Orthorhombic MgZn4S4O from first principles

MgZn4S4O was derived from MgZn4O5 (Imm2; itself made from ZnO by substitution) by replacing 80% of the O by S in an ordered pattern.

We optimised the atoms and lattice with plane-wave r2SCAN, keeping the symmetry. We then ran the hybrid HSE03 on the result. For comparison we relaxed it with PBEsol.

Computing times, on virtual CPUs of a shared Intel Xeon (Granite Rapids) server
Method | k-points | One run
r2SCAN | 8×8×8 | 2.1 min on 6 CPUs
PBEsol | 8×8×8 | 3.4 min on 2 CPUs
HSE03 | 4×4×4 | 10 min on 1 CPU
One run is the wall time to compute the 10-atom cell from scratch, at fixed geometry with those k-points, plus any analysis of its bands, orbitals and charges, which differs between methods.

The formation energy's elemental references include the S8 molecule.

Property | r2SCAN | HSE03 | PBEsol
Band gap (eV) | 2.17 | 2.61 | 1.58
Formation energy (eV/atom) | −1.268 | n/a | −1.100
Volume per atom (Å³) | 18.02 | n/a | 17.77
Mean static permittivity | 8.5 | n/a | 9.1
Bulk modulus (GPa) | n/a | n/a | 82
Harmonic-mean electron mass (m_e) | 0.226 | n/a | 0.190
Harmonic-mean hole mass (m_e) | 0.59 | n/a | 0.56
Mean electronic permittivity | 5.03 | n/a | 5.66
Shear modulus (GPa) | n/a | n/a | 33
Debye temperature from elasticity (K) | n/a | n/a | 365

In r2SCAN the gap is nearly direct; the valence edge is mainly S p; the conduction edge is mainly Zn s, S s and Mg s.

At 0 K, r2SCAN finds no imaginary vibration at the zone centre. Its r2SCAN energy of mixing from MgZn4O5 and MgZn4S5 in the Imm2 structure is +4 meV/atom.

The crystal is orthorhombic, Imm2 (No. 44), with a = 3.719 Å, b = 18.549 Å, c = 5.224 Å. Its sites are S 4d (0, 0.1941, 0.740), 4d (0, 0.4061, 0.748); O 2a (0, 0, 0.761); Mg 2b (0, 1/2, 0.087); Zn 4d (0, 0.2990, 0.976), 4d (0, 0.0881, 0.987). Mg has 2 O at 2.07 and 2 S at 2.49 Å.